Relaxed structures: TaV5C6

Films of TaV5C6 with (010) faces were cut to different thicknesses. Each has the bulk's composition, and bare surfaces. Indices refer to the conventional cell of the ordered crystal (C2/m). On the cubic axes of the simpler crystal in which V and Ta aren't told apart, (010) is of the type {110}. The in-plane lattice was held at the bulk's, and all atoms relaxed.

TaV5C6 (C2/m), relaxed in r2SCAN+D3(BJ):
{"group": "C2/m", "cell": {"a": 5.138, "b": 8.9, "c": 5.132, "beta": 109.48}, "sites": [["C", "4i", 0.2432, 0.5, 0.2533], ["C", "8j", 0.2443, 0.3299, 0.7439], ["Ta", "2a", 0, 0, 0], ["V", "2d", 0, 0.5, 0.5], ["V", "4g", 0, 0.3334, 0], ["V", "4h", 0, 0.169, 0.5]]}

The (010) surface of TaV5C6 (C2/m), 4.4 Å film, relaxed in r2SCAN:
12
Lattice="5.1517 0.0001 0 -1.7202 4.8622 0 0 0 16.0257" pbc="T T F"
C 3.408 1.179 6.476
C 0.023 3.683 6.476
V 0 0 6.719
V 1.716 2.431 6.718
V 2.576 0 8.013
C 0.896 1.188 8.013
Ta -0.86 2.431 8.013
C 2.535 3.674 8.013
V 0 0 9.307
V 1.716 2.431 9.307
C 3.408 1.179 9.55
C 0.023 3.683 9.55

The (010) surface of TaV5C6 (C2/m), 4.4 Å film, relaxed in PBEsol:
12
Lattice="5.1199 0 0 -1.7097 4.8311 0 0 0 16.0257" pbc="T T F"
C 3.384 1.168 6.479
C 0.026 3.663 6.479
V 0 0 6.716
V 1.705 2.416 6.716
V 2.56 0 8.013
C 0.893 1.179 8.013
Ta -0.855 2.416 8.013
C 2.517 3.652 8.013
V 0 0 9.31
V 1.705 2.416 9.31
C 3.384 1.168 9.547
C 0.026 3.663 9.547

The (010) surface of TaV5C6 (C2/m), 4.4 Å film, relaxed in r2SCAN+D3(BJ):
12
Lattice="5.1326 0.0002 0 -1.7137 4.8443 0 0 0 16.0257" pbc="T T F"
C 3.396 1.175 6.471
C 0.023 3.669 6.471
V 0 0 6.714
V 1.709 2.422 6.714
V 2.566 0 8.013
C 0.894 1.183 8.013
Ta -0.857 2.422 8.013
C 2.525 3.661 8.013
V 0 0 9.311
V 1.709 2.422 9.312
C 3.396 1.175 9.555
C 0.023 3.669 9.555

The (010) surface of TaV5C6 (C2/m), 8.9 Å film, relaxed in r2SCAN:
24
Lattice="5.1517 0.0001 0 -1.7202 4.8622 0 0 0 20.4639" pbc="T T F"
C 3.402 1.179 6.469
C 0.03 3.683 6.469
V 0 0 6.709
V 1.716 2.431 6.72
V 2.576 0 7.882
C 0.89 1.188 7.964
Ta -0.86 2.431 7.97
C 2.541 3.675 7.964
V 0 0 9.473
C 3.417 1.193 9.532
V 1.716 2.431 9.513
C 0.014 3.669 9.532
C 0.874 1.238 10.932
C 2.557 3.624 10.932
V 2.576 0 10.951
V -0.86 2.431 10.991
Ta 0 0 12.493
C 3.401 1.244 12.499
C 0.03 3.619 12.499
V 1.716 2.431 12.582
V 2.576 0 13.744
V -0.86 2.431 13.755
C 0.89 1.252 13.995
C 2.542 3.61 13.995

The (010) surface of TaV5C6 (C2/m), 8.9 Å film, relaxed in PBEsol:
24
Lattice="5.1199 0 0 -1.7097 4.8311 0 0 0 20.4639" pbc="T T F"
C 3.379 1.167 6.478
C 0.031 3.664 6.478
V 0 0 6.732
V 1.705 2.416 6.738
V 2.56 0 7.934
C 0.888 1.179 7.993
Ta -0.855 2.416 7.983
C 2.522 3.652 7.993
V 0 0 9.481
C 3.394 1.183 9.532
V 1.705 2.416 9.503
C 0.016 3.648 9.532
C 0.871 1.233 10.932
C 2.539 3.598 10.932
V 2.56 0 10.961
V -0.855 2.416 10.983
Ta 0 0 12.48
C 3.377 1.237 12.471
V 1.705 2.416 12.529
C 0.033 3.595 12.471
V 2.56 0 13.725
V -0.855 2.416 13.732
C 0.886 1.249 13.986
C 2.525 3.582 13.986

The (010) surface of TaV5C6 (C2/m), 8.9 Å film, relaxed in r2SCAN+D3(BJ):
24
Lattice="5.1326 0.0002 0 -1.7137 4.8443 0 0 0 20.4639" pbc="T T F"
C 3.39 1.174 6.468
C 0.029 3.67 6.468
V 0 0 6.712
V 1.709 2.422 6.722
V 2.566 0 7.897
C 0.888 1.183 7.971
Ta -0.857 2.422 7.975
C 2.531 3.662 7.971
V 0 0 9.476
C 3.404 1.188 9.532
V 1.709 2.422 9.511
C 0.015 3.656 9.532
C 0.871 1.234 10.931
C 2.547 3.61 10.931
V 2.566 0 10.953
V -0.857 2.422 10.988
Ta 0 0 12.488
C 3.388 1.24 12.493
C 0.031 3.605 12.493
V 1.709 2.422 12.567
V 2.566 0 13.741
V -0.857 2.422 13.751
C 0.886 1.248 13.996
C 2.533 3.597 13.996

The (010) surface of TaV5C6 (C2/m), 13.3 Å film, relaxed in r2SCAN:
36
Lattice="5.1517 0.0001 0 -1.7202 4.8622 0 0 0 24.902" pbc="T T F"
C 3.402 1.179 6.46
C 0.03 3.683 6.46
V 0 0 6.709
V 1.716 2.431 6.713
V 2.576 0 7.855
C 0.893 1.187 7.955
Ta -0.86 2.431 7.951
C 2.539 3.675 7.955
V 0 0 9.486
C 3.419 1.195 9.519
V 1.716 2.431 9.506
C 0.013 3.667 9.519
C 0.878 1.244 10.926
C 2.553 3.619 10.926
V 2.576 0 10.957
V -0.86 2.431 10.995
Ta 0 0 12.451
C 3.406 1.241 12.451
V 1.716 2.431 12.451
C 0.026 3.621 12.451
V 2.576 0 13.945
V -0.86 2.431 13.907
C 0.878 1.244 13.976
C 2.553 3.619 13.976
V 0 0 15.416
C 3.419 1.195 15.383
V 1.716 2.431 15.396
C 0.013 3.667 15.383
C 0.893 1.187 16.947
C 2.539 3.675 16.947
V 2.576 0 17.047
Ta -0.86 2.431 16.951
V 0 0 18.193
V 1.716 2.431 18.189
C 3.402 1.179 18.442
C 0.03 3.683 18.442

The (010) surface of TaV5C6 (C2/m), 13.3 Å film, relaxed in PBEsol:
36
Lattice="5.1199 0 0 -1.7097 4.8311 0 0 0 24.902" pbc="T T F"
C 3.378 1.167 6.485
C 0.033 3.664 6.485
V 0 0 6.743
V 1.705 2.416 6.746
V 2.56 0 7.934
C 0.89 1.178 7.996
Ta -0.855 2.416 7.983
C 2.521 3.653 7.996
V 0 0 9.502
C 3.395 1.184 9.534
V 1.705 2.416 9.514
C 0.015 3.647 9.534
C 0.874 1.238 10.933
C 2.536 3.593 10.933
V 2.56 0 10.972
V -0.855 2.416 10.993
Ta 0 0 12.451
C 3.38 1.237 12.451
V 1.705 2.416 12.451
C 0.03 3.594 12.451
V 2.56 0 13.93
V -0.855 2.416 13.909
C 0.874 1.238 13.969
C 2.536 3.593 13.969
V 0 0 15.4
C 3.395 1.184 15.368
V 1.705 2.416 15.388
C 0.015 3.647 15.368
C 0.89 1.178 16.906
Ta -0.855 2.416 16.919
C 2.521 3.653 16.906
V 2.56 0 16.968
V 0 0 18.159
V 1.705 2.416 18.156
C 3.378 1.167 18.417
C 0.033 3.664 18.417

The (010) surface of TaV5C6 (C2/m), 13.3 Å film, relaxed in r2SCAN+D3(BJ):
36
Lattice="5.1326 0.0002 0 -1.7137 4.8443 0 0 0 24.902" pbc="T T F"
C 3.389 1.175 6.468
C 0.03 3.67 6.468
V 0 0 6.72
V 1.709 2.422 6.724
V 2.566 0 7.88
C 0.89 1.182 7.969
Ta -0.857 2.422 7.965
C 2.529 3.662 7.969
V 0 0 9.495
C 3.405 1.19 9.527
V 1.709 2.422 9.513
C 0.013 3.654 9.527
C 0.875 1.24 10.93
C 2.544 3.605 10.93
V 2.566 0 10.965
V -0.857 2.422 10.999
Ta 0 0 12.451
C 3.392 1.237 12.451
V 1.709 2.422 12.451
C 0.027 3.607 12.451
V 2.566 0 13.937
V -0.857 2.422 13.903
C 0.875 1.24 13.972
C 2.544 3.605 13.972
V 0 0 15.407
C 3.405 1.19 15.375
V 1.709 2.422 15.389
C 0.013 3.654 15.375
C 0.89 1.182 16.933
Ta -0.857 2.422 16.937
C 2.529 3.662 16.933
V 2.566 0 17.022
V 0 0 18.182
V 1.709 2.422 18.178
C 3.389 1.175 18.434
C 0.03 3.67 18.434
